Crystal record: MnCdSe2 (P-3m1)

This crystal was derived from MgSe (P63/mmc) by replacing Mg by Cd, then making a 1 + 1 superlattice of Cd and Mn (0001) planes.

The geometry is from PBEsol (VASP, 500 eV cutoff) under symmetry constraints. Single-point runs followed with TASK (VASP). Values from the machine-learned potential MACE-MPA-0 and r2SCAN (GPAW) follow a separate relaxation.

Computing times, on virtual CPUs of a shared Intel Xeon server
Method | k-points | One run
PBEsol (VASP) | 10×10×6 | not given
r2SCAN (GPAW) | 10×10×6 | 2.1 min on 8 CPUs
TASK (VASP) | 10×10×6 | not given
HSEsol (VASP) | 6×6×3 | not given
HSE06 (VASP) | 6×6×3 | not given
MACE-MPA-0 | n/a | under 1 s on 1 CPU
PBEsol+DMFT (w2dynamics) | 10×10×6 | not given
One run is the wall time to compute the 4-atom cell from scratch, at fixed geometry with those k-points, plus any analysis of its bands, orbitals and charges, which differs between methods. DMFT's k-points and times are for primitive cells, which can have fewer atoms, and one run covers its bands and all the iterations of its loop.

The formation energy's elemental references include antiferromagnetic fcc Mn. TASK is a meta-GGA for band gaps, whose exchange depends strongly on the kinetic energy density, with LDA correlation. The spins were started parallel, and another order may lie lower.

The crystal is trigonal, P-3m1 (No. 164), with a = 3.884 Å, c = 6.400 Å. Its sites are Mn 1a (0, 0, 0); Cd 1b (0, 0, 1/2); Se 2d (2/3, 1/3, 0.232).

Property | Method and value
Band gap (eV) | PBEsol gives 0.00, r2SCAN gives 0.66, TASK gives 1.24
Formation energy (eV/atom) | PBEsol gives −0.341, MACE-MPA-0 gives −0.427, r2SCAN gives −0.729
Spin moment per atom (μB) | PBEsol gives 1.23, r2SCAN gives 1.25, TASK gives 1.25
Volume per atom (Å³) | PBEsol gives 20.91, MACE-MPA-0 gives 22.30, r2SCAN gives 21.78
Bulk modulus (GPa) | MACE-MPA-0 gives 64
Harmonic-mean electron mass (m_e) | r2SCAN gives 0.113

It has no band gap in PBEsol. Dynamical mean-field theory (PBEsol+DMFT in w2dynamics; U = 6 eV and J = 0.76 eV on Mn d; a static U of 3 eV on Se p) describes the paramagnet at 600 K. Such results depend on U and J, and a gap is typically 0.6 eV off. The paramagnet is an insulator, whose states are 21% Mn d just below the gap and 3% just above. It has a gap of about 1.4 eV and unscreened d moments of up to 4.8 μB.

At 0 K, MACE-MPA-0 finds no imaginary vibration in a supercell of 32 atoms.